Relaxed structures: SiC

A uniaxial stress strained SiC along [0001]. Positive strain is tensile. The atoms and the rest of the lattice relaxed, so that the only stress is the imposed one.

SiC (R3m), +1.2% uniaxial strain along [0001], relaxed in r2SCAN (VASP):
{"group": "R3m", "cell": {"a": 3.075, "c": 129.914}, "sites": [["C", "3a", 0, 0, 0.0147], ["C", "3a", 0, 0, 0.0539], ["C", "3a", 0, 0, 0.1323], ["C", "3a", 0, 0, 0.1715], ["C", "3a", 0, 0, 0.2499], ["C", "3a", 0, 0, 0.2892], ["C", "3a", 0, 0, 0.3677], ["C", "3a", 0, 0, 0.4265], ["C", "3a", 0, 0, 0.4853], ["C", "3a", 0, 0, 0.5441], ["C", "3a", 0, 0, 0.6029], ["C", "3a", 0, 0, 0.6618], ["C", "3a", 0, 0, 0.7402], ["C", "3a", 0, 0, 0.7794], ["C", "3a", 0, 0, 0.8578], ["C", "3a", 0, 0, 0.897], ["C", "3a", 0, 0, 0.9754], ["Si", "3a", 0, 0, 0], ["Si", "3a", 0, 0, 0.0392], ["Si", "3a", 0, 0, 0.1176], ["Si", "3a", 0, 0, 0.1569], ["Si", "3a", 0, 0, 0.2353], ["Si", "3a", 0, 0, 0.2745], ["Si", "3a", 0, 0, 0.353], ["Si", "3a", 0, 0, 0.4118], ["Si", "3a", 0, 0, 0.4706], ["Si", "3a", 0, 0, 0.5294], ["Si", "3a", 0, 0, 0.5882], ["Si", "3a", 0, 0, 0.6471], ["Si", "3a", 0, 0, 0.7255], ["Si", "3a", 0, 0, 0.7647], ["Si", "3a", 0, 0, 0.8431], ["Si", "3a", 0, 0, 0.8824], ["Si", "3a", 0, 0, 0.9608]]}

SiC (R3m), +1.2% uniaxial strain along [0001], relaxed in PBEsol (VASP):
{"group": "R3m", "cell": {"a": 3.077, "c": 130.013}, "sites": [["C", "3a", 0, 0, 0.0147], ["C", "3a", 0, 0, 0.0539], ["C", "3a", 0, 0, 0.1323], ["C", "3a", 0, 0, 0.1715], ["C", "3a", 0, 0, 0.2499], ["C", "3a", 0, 0, 0.2892], ["C", "3a", 0, 0, 0.3677], ["C", "3a", 0, 0, 0.4265], ["C", "3a", 0, 0, 0.4853], ["C", "3a", 0, 0, 0.5441], ["C", "3a", 0, 0, 0.6029], ["C", "3a", 0, 0, 0.6618], ["C", "3a", 0, 0, 0.7402], ["C", "3a", 0, 0, 0.7794], ["C", "3a", 0, 0, 0.8578], ["C", "3a", 0, 0, 0.897], ["C", "3a", 0, 0, 0.9754], ["Si", "3a", 0, 0, 0], ["Si", "3a", 0, 0, 0.0392], ["Si", "3a", 0, 0, 0.1177], ["Si", "3a", 0, 0, 0.1569], ["Si", "3a", 0, 0, 0.2353], ["Si", "3a", 0, 0, 0.2745], ["Si", "3a", 0, 0, 0.353], ["Si", "3a", 0, 0, 0.4118], ["Si", "3a", 0, 0, 0.4706], ["Si", "3a", 0, 0, 0.5294], ["Si", "3a", 0, 0, 0.5882], ["Si", "3a", 0, 0, 0.6471], ["Si", "3a", 0, 0, 0.7255], ["Si", "3a", 0, 0, 0.7647], ["Si", "3a", 0, 0, 0.8431], ["Si", "3a", 0, 0, 0.8824], ["Si", "3a", 0, 0, 0.9608]]}

SiC (R3m), +2.4% uniaxial strain along [0001], relaxed in r2SCAN (VASP):
{"group": "R3m", "cell": {"a": 3.073, "c": 131.454}, "sites": [["C", "3a", 0, 0, 0.0246], ["C", "3a", 0, 0, 0.103], ["C", "3a", 0, 0, 0.1422], ["C", "3a", 0, 0, 0.2206], ["C", "3a", 0, 0, 0.2599], ["C", "3a", 0, 0, 0.3382], ["C", "3a", 0, 0, 0.3971], ["C", "3a", 0, 0, 0.4559], ["C", "3a", 0, 0, 0.5147], ["C", "3a", 0, 0, 0.5735], ["C", "3a", 0, 0, 0.6324], ["C", "3a", 0, 0, 0.7108], ["C", "3a", 0, 0, 0.7501], ["C", "3a", 0, 0, 0.8285], ["C", "3a", 0, 0, 0.8677], ["C", "3a", 0, 0, 0.9461], ["C", "3a", 0, 0, 0.9853], ["Si", "3a", 0, 0, 0.0392], ["Si", "3a", 0, 0, 0.1176], ["Si", "3a", 0, 0, 0.1568], ["Si", "3a", 0, 0, 0.2353], ["Si", "3a", 0, 0, 0.2745], ["Si", "3a", 0, 0, 0.3529], ["Si", "3a", 0, 0, 0.4118], ["Si", "3a", 0, 0, 0.4706], ["Si", "3a", 0, 0, 0.5294], ["Si", "3a", 0, 0, 0.5882], ["Si", "3a", 0, 0, 0.647], ["Si", "3a", 0, 0, 0.7255], ["Si", "3a", 0, 0, 0.7647], ["Si", "3a", 0, 0, 0.8431], ["Si", "3a", 0, 0, 0.8823], ["Si", "3a", 0, 0, 0.9607], ["Si", "3a", 0, 0, 0]]}

SiC (R3m), +2.4% uniaxial strain along [0001], relaxed in PBEsol (VASP):
{"group": "R3m", "cell": {"a": 3.074, "c": 131.555}, "sites": [["C", "3a", 0, 0, 0.0246], ["C", "3a", 0, 0, 0.103], ["C", "3a", 0, 0, 0.1422], ["C", "3a", 0, 0, 0.2206], ["C", "3a", 0, 0, 0.2599], ["C", "3a", 0, 0, 0.3383], ["C", "3a", 0, 0, 0.3971], ["C", "3a", 0, 0, 0.4559], ["C", "3a", 0, 0, 0.5147], ["C", "3a", 0, 0, 0.5735], ["C", "3a", 0, 0, 0.6324], ["C", "3a", 0, 0, 0.7108], ["C", "3a", 0, 0, 0.7501], ["C", "3a", 0, 0, 0.8285], ["C", "3a", 0, 0, 0.8677], ["C", "3a", 0, 0, 0.9461], ["C", "3a", 0, 0, 0.9854], ["Si", "3a", 0, 0, 0.0392], ["Si", "3a", 0, 0, 0.1176], ["Si", "3a", 0, 0, 0.1568], ["Si", "3a", 0, 0, 0.2352], ["Si", "3a", 0, 0, 0.2745], ["Si", "3a", 0, 0, 0.3529], ["Si", "3a", 0, 0, 0.4117], ["Si", "3a", 0, 0, 0.4706], ["Si", "3a", 0, 0, 0.5294], ["Si", "3a", 0, 0, 0.5882], ["Si", "3a", 0, 0, 0.647], ["Si", "3a", 0, 0, 0.7255], ["Si", "3a", 0, 0, 0.7647], ["Si", "3a", 0, 0, 0.8431], ["Si", "3a", 0, 0, 0.8823], ["Si", "3a", 0, 0, 0.9607], ["Si", "3a", 0, 0, 0]]}

SiC (R3m), +3.6% uniaxial strain along [0001], relaxed in r2SCAN (VASP):
{"group": "R3m", "cell": {"a": 3.071, "c": 132.995}, "sites": [["C", "3a", 0, 0, 0.0246], ["C", "3a", 0, 0, 0.103], ["C", "3a", 0, 0, 0.1422], ["C", "3a", 0, 0, 0.2206], ["C", "3a", 0, 0, 0.2599], ["C", "3a", 0, 0, 0.3383], ["C", "3a", 0, 0, 0.3971], ["C", "3a", 0, 0, 0.4559], ["C", "3a", 0, 0, 0.5147], ["C", "3a", 0, 0, 0.5735], ["C", "3a", 0, 0, 0.6324], ["C", "3a", 0, 0, 0.7108], ["C", "3a", 0, 0, 0.7501], ["C", "3a", 0, 0, 0.8285], ["C", "3a", 0, 0, 0.8677], ["C", "3a", 0, 0, 0.9461], ["C", "3a", 0, 0, 0.9854], ["Si", "3a", 0, 0, 0.0392], ["Si", "3a", 0, 0, 0.1176], ["Si", "3a", 0, 0, 0.1568], ["Si", "3a", 0, 0, 0.2352], ["Si", "3a", 0, 0, 0.2745], ["Si", "3a", 0, 0, 0.3529], ["Si", "3a", 0, 0, 0.4117], ["Si", "3a", 0, 0, 0.4706], ["Si", "3a", 0, 0, 0.5294], ["Si", "3a", 0, 0, 0.5882], ["Si", "3a", 0, 0, 0.647], ["Si", "3a", 0, 0, 0.7254], ["Si", "3a", 0, 0, 0.7647], ["Si", "3a", 0, 0, 0.8431], ["Si", "3a", 0, 0, 0.8823], ["Si", "3a", 0, 0, 0.9607], ["Si", "3a", 0, 0, 0]]}

SiC (R3m), +3.6% uniaxial strain along [0001], relaxed in PBEsol (VASP):
{"group": "R3m", "cell": {"a": 3.072, "c": 133.097}, "sites": [["C", "3a", 0, 0, 0.0146], ["C", "3a", 0, 0, 0.0539], ["C", "3a", 0, 0, 0.1323], ["C", "3a", 0, 0, 0.1715], ["C", "3a", 0, 0, 0.2499], ["C", "3a", 0, 0, 0.2892], ["C", "3a", 0, 0, 0.3676], ["C", "3a", 0, 0, 0.4264], ["C", "3a", 0, 0, 0.4853], ["C", "3a", 0, 0, 0.5441], ["C", "3a", 0, 0, 0.6029], ["C", "3a", 0, 0, 0.6617], ["C", "3a", 0, 0, 0.7401], ["C", "3a", 0, 0, 0.7794], ["C", "3a", 0, 0, 0.8578], ["C", "3a", 0, 0, 0.897], ["C", "3a", 0, 0, 0.9754], ["Si", "3a", 0, 0, 0], ["Si", "3a", 0, 0, 0.0393], ["Si", "3a", 0, 0, 0.1177], ["Si", "3a", 0, 0, 0.1569], ["Si", "3a", 0, 0, 0.2353], ["Si", "3a", 0, 0, 0.2746], ["Si", "3a", 0, 0, 0.353], ["Si", "3a", 0, 0, 0.4118], ["Si", "3a", 0, 0, 0.4706], ["Si", "3a", 0, 0, 0.5295], ["Si", "3a", 0, 0, 0.5883], ["Si", "3a", 0, 0, 0.6471], ["Si", "3a", 0, 0, 0.7255], ["Si", "3a", 0, 0, 0.7648], ["Si", "3a", 0, 0, 0.8432], ["Si", "3a", 0, 0, 0.8824], ["Si", "3a", 0, 0, 0.9608]]}

SiC (R3m), +3.6% uniaxial strain along [0001], other dimensions held, relaxed in r2SCAN (VASP):
{"group": "R3m", "cell": {"a": 3.078, "c": 132.995}, "sites": [["C", "3a", 0, 0, 0.0146], ["C", "3a", 0, 0, 0.0539], ["C", "3a", 0, 0, 0.1323], ["C", "3a", 0, 0, 0.1715], ["C", "3a", 0, 0, 0.2499], ["C", "3a", 0, 0, 0.2892], ["C", "3a", 0, 0, 0.3676], ["C", "3a", 0, 0, 0.4265], ["C", "3a", 0, 0, 0.4853], ["C", "3a", 0, 0, 0.5441], ["C", "3a", 0, 0, 0.6029], ["C", "3a", 0, 0, 0.6617], ["C", "3a", 0, 0, 0.7401], ["C", "3a", 0, 0, 0.7794], ["C", "3a", 0, 0, 0.8578], ["C", "3a", 0, 0, 0.897], ["C", "3a", 0, 0, 0.9754], ["Si", "3a", 0, 0, 0], ["Si", "3a", 0, 0, 0.0393], ["Si", "3a", 0, 0, 0.1177], ["Si", "3a", 0, 0, 0.1569], ["Si", "3a", 0, 0, 0.2353], ["Si", "3a", 0, 0, 0.2745], ["Si", "3a", 0, 0, 0.353], ["Si", "3a", 0, 0, 0.4118], ["Si", "3a", 0, 0, 0.4706], ["Si", "3a", 0, 0, 0.5294], ["Si", "3a", 0, 0, 0.5883], ["Si", "3a", 0, 0, 0.6471], ["Si", "3a", 0, 0, 0.7255], ["Si", "3a", 0, 0, 0.7648], ["Si", "3a", 0, 0, 0.8432], ["Si", "3a", 0, 0, 0.8824], ["Si", "3a", 0, 0, 0.9608]]}

SiC (R3m), +3.6% uniaxial strain along [0001], other dimensions held, relaxed in PBEsol (VASP):
{"group": "R3m", "cell": {"a": 3.081, "c": 133.097}, "sites": [["C", "3a", 0, 0, 0.0246], ["C", "3a", 0, 0, 0.103], ["C", "3a", 0, 0, 0.1422], ["C", "3a", 0, 0, 0.2206], ["C", "3a", 0, 0, 0.2599], ["C", "3a", 0, 0, 0.3383], ["C", "3a", 0, 0, 0.3971], ["C", "3a", 0, 0, 0.4559], ["C", "3a", 0, 0, 0.5147], ["C", "3a", 0, 0, 0.5736], ["C", "3a", 0, 0, 0.6324], ["C", "3a", 0, 0, 0.7108], ["C", "3a", 0, 0, 0.7501], ["C", "3a", 0, 0, 0.8285], ["C", "3a", 0, 0, 0.8677], ["C", "3a", 0, 0, 0.9461], ["C", "3a", 0, 0, 0.9854], ["Si", "3a", 0, 0, 0.0392], ["Si", "3a", 0, 0, 0.1176], ["Si", "3a", 0, 0, 0.1568], ["Si", "3a", 0, 0, 0.2352], ["Si", "3a", 0, 0, 0.2745], ["Si", "3a", 0, 0, 0.3529], ["Si", "3a", 0, 0, 0.4117], ["Si", "3a", 0, 0, 0.4706], ["Si", "3a", 0, 0, 0.5294], ["Si", "3a", 0, 0, 0.5882], ["Si", "3a", 0, 0, 0.647], ["Si", "3a", 0, 0, 0.7254], ["Si", "3a", 0, 0, 0.7647], ["Si", "3a", 0, 0, 0.8431], ["Si", "3a", 0, 0, 0.8823], ["Si", "3a", 0, 0, 0.9607], ["Si", "3a", 0, 0, 0]]}
